Relaxed structures: GdCuInO4

Hydrostatic pressure was applied to GdCuInO4. The atoms and the lattice relaxed at each pressure.

GdCuInO4 (I4mm), at 2 GPa, spin-polarized, relaxed in PBEsol (VASP):
{"group": "I4mm", "cell": {"a": 3.819, "c": 11.398}, "sites": [["Cu", "2a", 0, 0, 0.9936], ["Gd", "2a", 0, 0, 0.6489], ["In", "2a", 0, 0, 0.348], ["O", "4b", 0, 0.5, 0.2559], ["O", "4b", 0, 0.5, 0.4988]]}

GdCuInO4 (I4mm), at 4 GPa, spin-polarized, relaxed in PBEsol (VASP):
{"group": "I4mm", "cell": {"a": 3.807, "c": 11.33}, "sites": [["Cu", "2a", 0, 0, 0.9936], ["Gd", "2a", 0, 0, 0.6488], ["In", "2a", 0, 0, 0.3485], ["O", "4b", 0, 0.5, 0.256], ["O", "4b", 0, 0.5, 0.4986]]}

GdCuInO4 (I4mm), at 6 GPa, spin-polarized, relaxed in PBEsol (VASP):
{"group": "I4mm", "cell": {"a": 3.796, "c": 11.267}, "sites": [["Cu", "2a", 0, 0, 0.9935], ["Gd", "2a", 0, 0, 0.6486], ["In", "2a", 0, 0, 0.3489], ["O", "4b", 0, 0.5, 0.256], ["O", "4b", 0, 0.5, 0.4984]]}
